Relaxed structures: Si2GeSn

The amount of Ga in Si2GeSn was varied, by putting it in place of one Si atom (next to 3 Si and 1 Sn) in cells of 36, 16 and 8 atoms. In each cell the atoms and the lattice relaxed.

Ga substituting for Si (next to 3 Si and 1 Sn) in Si2GeSn (P3m1), 5.56% Ga, relaxed in PBE:
{"group": "R3m", "cell": {"a": 12.251, "c": 20.583}, "sites": [["Ga", "3a", 0, 0, 0.3207], ["Ge", "9b", 0.1087, 0.5543, 0.1378], ["Ge", "9b", 0.11, 0.22, 0.1364], ["Ge", "9b", 0.1102, 0.5551, 0.4712], ["Si", "3a", 0, 0, 0.6514], ["Si", "3a", 0, 0, 0.985], ["Si", "9b", 0.1081, 0.5541, 0.02], ["Si", "9b", 0.1096, 0.5548, 0.6854], ["Si", "9b", 0.1105, 0.5552, 0.3528], ["Si", "18c", 0.0019, 0.3344, 0.319], ["Sn", "3a", 0, 0, 0.1918], ["Sn", "3a", 0, 0, 0.5228], ["Sn", "3a", 0, 0, 0.8569], ["Sn", "18c", 0.0007, 0.3352, 0.8577]]}

Ga substituting for Si (next to 3 Si and 1 Sn) in Si2GeSn (P3m1), 12.5% Ga, relaxed in PBE:
16
Lattice="-4.0718 0.0031 -6.9048 4.0718 0.0031 -6.9048 4.0718 -7.0697 0.0034" pbc="T T T"
Ge 2.085 -5.882 -11.002
Ge 0 -2.327 -11.014
Sn 2.005 -3.539 -9.83
Sn 0 -0.014 -9.796
Si 2.003 -3.542 -7.188
Ga 0 -0.009 -7.143
Si 2.02 -5.873 -6.517
Si 6.123 -5.873 -6.517
Si 0 -2.374 -6.469
Si 4.072 -2.356 -6.541
Ge 1.987 -5.885 -4.098
Ge 0 -2.381 -4.037
Sn 4.072 -7.045 -2.967
Sn 2.067 -3.542 -2.926
Si 4.072 -7.04 -0.31
Si 2.069 -3.546 -0.283

Ga substituting for Si (next to 3 Si and 1 Sn) in Si2GeSn (P3m1), 25% Ga, relaxed in PBE:
8
Lattice="4.082 0 0 -2.041 3.5351 0 0 0 13.9511" pbc="T T T"
Si 2.041 1.178 0.381
Ge 2.041 1.178 2.805
Sn 0 0 4.036
Ga 0 0 6.75
Si 2.041 1.178 7.419
Ge 2.041 1.178 9.812
Sn 0 0 10.985
Si 0 0 13.616
